Triclinic Pb2SnMgTeS3 from first principles

Pb2SnMgTeS3 was modelled from Pb2SnZnTe4 (C2/m; itself made from PbSnTe2 by substitution) by replacing Zn by Mg, then replacing 75% of the Te by S in an ordered pattern.

Structure relaxed by HSE06 in the program VASP. Relaxed separately: r2SCAN (VASP).

Computing times, on virtual CPUs of a shared AMD EPYC server
Method | k-points | One run
HSE06 (VASP) | 2×2×2 | 7.9 min on 16 CPUs
r2SCAN (VASP) | 4×4×4 | 3.9 min on 16 CPUs
One run is the wall time to compute the 16-atom cell from scratch, at fixed geometry with those k-points, plus any analysis of its bands, orbitals and charges, which differs between methods. Semilocal runs correct the energies, forces and stresses of HSE06 (VASP) for a coarse k-mesh, and a single run's time leaves them out.

A machine-learned potential finds that this structure, once disturbed, distorts and gains at least 6 meV per atom. Spin-orbit coupling is left out of the properties listed below, though the crystal holds Pb and Te. The formation energy's elemental references include the S8 molecule. The HSE06 k-mesh is coarse, which can put its gap about 0.1 eV off.

The crystal is triclinic (P-1). Its primitive cell in extended XYZ format, in Å:
16
Lattice="-7.1358 2.0326 -0.0385 1.2655 4.0966 -7.0858 1.2312 -4.148 -7.122" pbc="T T T"
Mg 1.24 -2.087 -7.113
Mg 1.257 2.035 -7.095
Sn 1.872 -0.039 -10.656
Sn 0.624 -0.013 -3.552
S -4.278 1.96 -7.919
S 0.887 -0.005 -13.431
S -4.735 -0.047 -4.7
S -4.877 4.07 -4.69
S 0.255 2.033 -9.538
S 0.079 -2.094 -9.564
Te -3.978 -2.116 -7.962
Te -0.679 -0.026 -6.303
Pb -2.857 -0.021 -1.646
Pb -1.884 -0.009 -9.07
Pb -1.507 1.965 -12.28
Pb -3.03 2.027 -5.496

Band gap (eV): HSE06 gives 0.81, r2SCAN gives 0.60
Formation energy (eV/atom): HSE06 gives −0.617, r2SCAN gives −0.702
Volume per atom (Å³): HSE06 gives 26.18, r2SCAN gives 26.22

In HSE06 the gap is indirect; the conduction edge is mainly Pb p and S s. PBEsol in the program VASP disagrees on the band gap, giving 0.24 eV.

At 0 K, the machine-learned potential PET-OMAD-S finds it unstable, with imaginary vibration at the zone centre (down to 28i cm⁻¹).